Computed properties of IrPt2Sn4 (R-3m)

The starting structure is a calculated one from the Alexandria database (agm002320606).

The geometry is from r2SCAN (our DFT code, 500 eV cutoff) under symmetry constraints. Values from PBEsol (our DFT code) and the machine-learned potential PET-OMat-S follow a separate relaxation.

Computing times, on virtual CPUs of a shared AMD EPYC server
Method | k-points | One run
r2SCAN (our DFT code) | 10×10×10 | 2.1 min on 1 CPU
r2SCAN (VASP) | 10×10×10 | not given
PBEsol (our DFT code) | 10×10×10 | 73 s on 1 CPU
HSE06 (our DFT code) | 10×10×10 | 74 s on 16 CPUs
HSEsol (our DFT code) | 10×10×10 | 66 s on 16 CPUs
PET-OMat-S | n/a | under 1 s on 1 CPU
One run is the wall time to compute the 7-atom cell from scratch, at fixed geometry with those k-points, plus any analysis of its bands, orbitals and charges, which differs between methods.

The density of states is a broadened average over interpolated bands, and can be 20% or more from the value at the Fermi level itself.

Formation energy (eV/atom): r2SCAN gives −0.425, PBEsol gives −0.429, PET-OMat-S gives −0.421
Volume per atom (Å³): r2SCAN gives 21.02, PBEsol gives 20.76, PET-OMat-S gives 21.62
Bulk modulus (GPa): PBEsol gives 132, PET-OMat-S gives 113
Density of states at E_F (states/eV per atom): r2SCAN gives 0.33, PBEsol gives 0.34
Shear modulus (GPa): PBEsol gives 43, PET-OMat-S gives 36
Debye temperature from elasticity (K): PBEsol gives 230, PET-OMat-S gives 213
Highest phonon at Γ (cm⁻¹): PBEsol gives 182, PET-OMat-S gives 168

It has no band gap in r2SCAN. It has none in HSE06 or HSEsol either.

At 0 K, PBEsol finds no imaginary vibration at the zone centre.

The crystal is trigonal (R-3m). Its primitive cell in extended XYZ format, in Å:
7
Lattice="2.1221 3.6756 0 -2.1221 3.6756 0 0 -2.4504 9.4305" pbc="T T T"
Sn 0 0 5.652
Sn 0 4.901 3.778
Sn 0 2.45 1.217
Sn 0 2.45 8.213
Ir 0 0 0
Pt 0 0 2.758
Pt 0 4.901 6.673